Relaxed structures: AlAs

In AlAs, every As atom was replaced by N, P or Sb. Each began in the structure of AlAs, and the atoms and the lattice relaxed within its symmetry.

AlP (P63mc), held on the lattice of AlAs, relaxed in LDA (VASP):
{"group": "P6_3mc", "cell": {"a": 3.982, "c": 6.548}, "sites": [["Al", "2b", "1/3", "2/3", 0.0005], ["P", "2b", "1/3", "2/3", 0.3755]]}
